Relaxed structures: Ta5Mo2

Films of Ta5Mo2 with (0001) faces were cut to different thicknesses. Each has the bulk's composition, and bare surfaces. Indices refer to the conventional cell of the ordered crystal (R-3m). On the cubic axes of the simpler crystal in which Mo and Ta aren't told apart, (0001) is of the type {111}. The in-plane lattice was held at the bulk's, and all atoms relaxed.

The (0001) surface of Ta5Mo2 (R-3m), 6.5 Å film, relaxed in r2SCAN:
7
Lattice="4.6245 0 0 -2.3123 4.005 0 0 0 18.6982" pbc="T T F"
Ta 2.312 1.335 6.803
Ta 0 2.67 7.677
Mo 0 0 8.352
Ta 2.312 1.335 9.349
Mo 0 2.67 10.346
Ta 0 0 11.021
Ta 2.312 1.335 11.895

The (0001) surface of Ta5Mo2 (R-3m), 6.5 Å film, relaxed in PBEsol:
7
Lattice="4.5842 0 0 -2.2921 3.97 0 0 0 18.6982" pbc="T T F"
Ta 2.292 1.323 6.808
Ta 0 2.647 7.665
Mo 0 0 8.359
Ta 2.292 1.323 9.349
Mo 0 2.647 10.339
Ta 0 0 11.033
Ta 2.292 1.323 11.89

The (0001) surface of Ta5Mo2 (R-3m), 6.5 Å film, relaxed in r2SCAN+SOC:
7
Lattice="4.623 0 0 -2.3115 4.0037 0 0 0 18.6982" pbc="T T F"
Ta 2.312 1.335 6.79
Ta 0 2.669 7.674
Mo 0 0 8.35
Ta 2.312 1.335 9.349
Mo 0 2.669 10.348
Ta 0 0 11.024
Ta 2.312 1.335 11.909

The (0001) surface of Ta5Mo2 (R-3m), 13.0 Å film, relaxed in r2SCAN:
14
Lattice="4.6245 0 0 -2.3123 4.005 0 0 0 25.1889" pbc="T T F"
Ta 2.312 1.335 6.776
Ta 0 2.67 7.611
Mo 0 0 8.265
Ta 2.312 1.335 9.381
Mo 0 2.67 10.251
Ta 0 0 11.136
Ta 2.312 1.335 12.213
Ta 0 2.67 12.976
Ta 0 0 14.053
Mo 2.312 1.335 14.938
Ta 0 2.67 15.808
Mo 0 0 16.924
Ta 2.312 1.335 17.577
Ta 0 2.67 18.413

The (0001) surface of Ta5Mo2 (R-3m), 13.0 Å film, relaxed in PBEsol:
14
Lattice="4.5842 0 0 -2.2921 3.97 0 0 0 25.1889" pbc="T T F"
Ta 2.292 1.323 6.805
Ta 0 2.647 7.625
Mo 0 0 8.303
Ta 2.292 1.323 9.399
Mo 0 2.647 10.261
Ta 0 0 11.144
Ta 2.292 1.323 12.202
Ta 0 2.647 12.987
Ta 0 0 14.045
Mo 2.292 1.323 14.928
Ta 0 2.647 15.79
Mo 0 0 16.886
Ta 2.292 1.323 17.564
Ta 0 2.647 18.384

The (0001) surface of Ta5Mo2 (R-3m), 13.0 Å film, relaxed in r2SCAN+SOC:
14
Lattice="4.623 0 0 -2.3115 4.0037 0 0 0 25.1889" pbc="T T F"
Ta 2.312 1.335 6.767
Ta 0 2.669 7.614
Mo 0 0 8.267
Ta 2.312 1.335 9.378
Mo 0 2.669 10.253
Ta 0 0 11.135
Ta 2.312 1.335 12.215
Ta 0 2.669 12.974
Ta 0 0 14.054
Mo 2.312 1.335 14.936
Ta 0 2.669 15.811
Mo 0 0 16.922
Ta 2.312 1.335 17.575
Ta 0 2.669 18.422

The (0001) surface of Ta5Mo2 (R-3m), 19.5 Å film, relaxed in r2SCAN:
21
Lattice="4.6245 0 0 -2.3123 4.005 0 0 0 31.6796" pbc="T T F"
Ta 2.312 1.335 6.742
Ta 0 2.67 7.578
Mo 0 0 8.237
Ta 2.312 1.335 9.353
Mo 0 2.67 10.217
Ta 0 0 11.108
Ta 2.312 1.335 12.173
Ta 0 2.67 12.943
Ta 0 0 14.042
Mo 2.312 1.335 14.883
Ta 0 2.67 15.84
Mo 0 0 16.797
Ta 2.312 1.335 17.637
Ta 0 2.67 18.737
Ta 0 0 19.507
Ta 2.312 1.335 20.571
Mo 0 2.67 21.463
Ta 0 0 22.326
Mo 2.312 1.335 23.442
Ta 0 2.67 24.102
Ta 0 0 24.937

The (0001) surface of Ta5Mo2 (R-3m), 19.5 Å film, relaxed in PBEsol:
21
Lattice="4.5842 0 0 -2.2921 3.97 0 0 0 31.6796" pbc="T T F"
Ta 2.292 1.323 6.776
Ta 0 2.647 7.603
Mo 0 0 8.277
Ta 2.292 1.323 9.381
Mo 0 2.647 10.237
Ta 0 0 11.127
Ta 2.292 1.323 12.179
Ta 0 2.647 12.969
Ta 0 0 14.048
Mo 2.292 1.323 14.891
Ta 0 2.647 15.84
Mo 0 0 16.788
Ta 2.292 1.323 17.632
Ta 0 2.647 18.71
Ta 0 0 19.501
Ta 2.292 1.323 20.552
Mo 0 2.647 21.443
Ta 0 0 22.298
Mo 2.292 1.323 23.403
Ta 0 2.647 24.077
Ta 0 0 24.904

The (0001) surface of Ta5Mo2 (R-3m), 19.5 Å film, relaxed in r2SCAN+SOC:
21
Lattice="4.623 0 0 -2.3115 4.0037 0 0 0 31.6796" pbc="T T F"
Ta 2.312 1.335 6.737
Ta 0 2.669 7.581
Mo 0 0 8.239
Ta 2.312 1.335 9.352
Mo 0 2.669 10.221
Ta 0 0 11.109
Ta 2.312 1.335 12.177
Ta 0 2.669 12.943
Ta 0 0 14.043
Mo 2.312 1.335 14.884
Ta 0 2.669 15.84
Mo 0 0 16.796
Ta 2.312 1.335 17.637
Ta 0 2.669 18.736
Ta 0 0 19.503
Ta 2.312 1.335 20.571
Mo 0 2.669 21.458
Ta 0 0 22.327
Mo 2.312 1.335 23.441
Ta 0 2.669 24.099
Ta 0 0 24.943
